Relaxed structures: FeCoNi

Films of FeCoNi with (100) faces were cut to different thicknesses. Each has the bulk's composition, and bare surfaces. Indices refer to the conventional cell of the ordered crystal (Imm2). The in-plane lattice was held at the bulk's, and all atoms relaxed.

The (100) surface of FeCoNi (Imm2), 3.7 Å film, spin-polarized, relaxed in PBE (VASP):
9
Lattice="3.5772 0 0 0 7.5742 0 0 0 15.4737" pbc="T T F"
Ni 1.789 1.271 6.57
Co 1.789 3.744 6.62
Fe 1.789 6.333 6.582
Co 0 0 7.737
Fe 0 2.544 7.737
Ni 0 5.056 7.737
Ni 1.789 1.271 8.903
Co 1.789 3.744 8.854
Fe 1.789 6.333 8.892

The (100) surface of FeCoNi (Imm2), 4.9 Å film, spin-polarized, relaxed in PBE (VASP):
12
Lattice="3.5772 0 0 0 7.5742 0 0 0 16.7106" pbc="T T F"
Ni 1.789 1.267 6.576
Fe 1.789 6.365 6.561
Co 1.789 3.731 6.689
Fe 0 2.515 7.703
Ni 0 5.058 7.675
Co 0 7.572 7.669
Ni 1.789 1.271 9.035
Co 1.789 3.785 9.041
Fe 1.789 6.302 9.007
Co 0 7.518 10.022
Fe 0 2.578 10.149
Ni 0 5.055 10.134

The (100) surface of FeCoNi (Imm2), 6.2 Å film, spin-polarized, relaxed in PBE (VASP):
15
Lattice="3.5772 0 0 0 7.5742 0 0 0 17.9474" pbc="T T F"
Ni 1.789 1.268 6.591
Co 1.789 3.725 6.638
Fe 1.789 6.365 6.565
Fe 0 2.541 7.695
Ni 0 5.053 7.679
Co 0 7.559 7.705
Ni 1.789 1.253 8.974
Co 1.789 3.817 8.974
Fe 1.789 6.288 8.974
Co 0 7.559 10.243
Fe 0 2.541 10.253
Ni 0 5.053 10.269
Co 1.789 3.725 11.31
Ni 1.789 1.268 11.356
Fe 1.789 6.365 11.383
